Relaxed structures: Ni3Te2

In Ni3Te2, every Te atom was replaced by S or Se. Each began in the structure of Ni3Te2, and the atoms and the lattice relaxed within its symmetry.

Ni3Se2 (Cmcm), held on the lattice of Ni3Te2, relaxed in r2SCAN (VASP):
{"group": "Cmcm", "cell": {"a": 3.749, "b": 12.319, "c": 7.071}, "sites": [["Ni", "4c", 0, 0.4637, 0.75], ["Ni", "8f", 0, 0.3445, 0.0714], ["Se", "4a", 0, 0, 0], ["Se", "4c", 0, 0.2578, 0.75]]}

Ni3Se2 (Cmcm), held on the lattice of Ni3Te2, relaxed in PBEsol (VASP):
{"group": "Cmcm", "cell": {"a": 3.74, "b": 12.155, "c": 7.001}, "sites": [["Ni", "4c", 0, 0.463, 0.75], ["Ni", "8f", 0, 0.3416, 0.0676], ["Se", "4a", 0, 0, 0], ["Se", "4c", 0, 0.2567, 0.75]]}
